Ge3Sn2SeTe4 (Imm2)

Ge3Sn2SeTe4 was modelled from Pb3Sn2SeTe4 (Imm2; itself made from PbTe by substitution) by replacing Pb by Ge.

VASP relaxed the cell in r2SCAN, with PBE PAW potentials (Ge_d, Se, Sn_d, Te), a 500 eV cutoff, Gaussian smearing of 0.1 eV. That geometry also served for the hybrid HSE06 (VASP). A copy was also relaxed with PBEsol (VASP).

Computing times, on virtual CPUs of a shared Intel Xeon server
Method | k-points | One run
r2SCAN (VASP) | 7×7×7 | 3.5 min on 12 CPUs
PBEsol (VASP) | 7×7×7 | 2.9 min on 6 CPUs
HSE06 (VASP) | 4×4×4 | 66 min on 16 CPUs
One run is the wall time to compute the 10-atom cell from scratch, at fixed geometry with those k-points, plus any analysis of its bands, orbitals and charges, which differs between methods.

A machine-learned potential finds that this structure, once disturbed, distorts and gains at least 11 meV per atom. Spin-orbit coupling is left out of the properties listed below, though the crystal holds Te.

Method | Band gap (eV) | Formation energy (eV/atom) | Volume per atom (Å³)
r2SCAN | 0.11 | −0.122 | 29.05
HSE06 | 0.28 | n/a | n/a
PBEsol | 0.00 | −0.172 | 27.33

The r2SCAN gap is so narrow that the bands may be crossed or inverted.

At 0 K, the machine-learned potential PET-MAD-S 1.6 finds it unstable, with imaginary vibration at the zone centre (down to 111i cm⁻¹).

The crystal is orthorhombic (Imm2). Its primitive cell in JSON:
{"lattice_angstrom": [[-4.2155, 0.0, 0.0], [0.0, 6.1241, 0.0], [2.1077, -3.0621, -11.2536]], "species": ["Se", "Sn", "Sn", "Te", "Te", "Te", "Te", "Ge", "Ge", "Ge"], "fractional": [[0.6024, 0.6024, 0.2048], [0.1842, 0.6842, 0.3684], [0.3945, 0.8945, 0.789], [0.0125, 0.0125, 0.025], [0.2096, 0.2096, 0.4192], [0.8025, 0.8025, 0.605], [0.4131, 0.4131, 0.8261], [0.9964, 0.4964, 0.9928], [0.5936, 0.0936, 0.1872], [0.7913, 0.2913, 0.5826]]}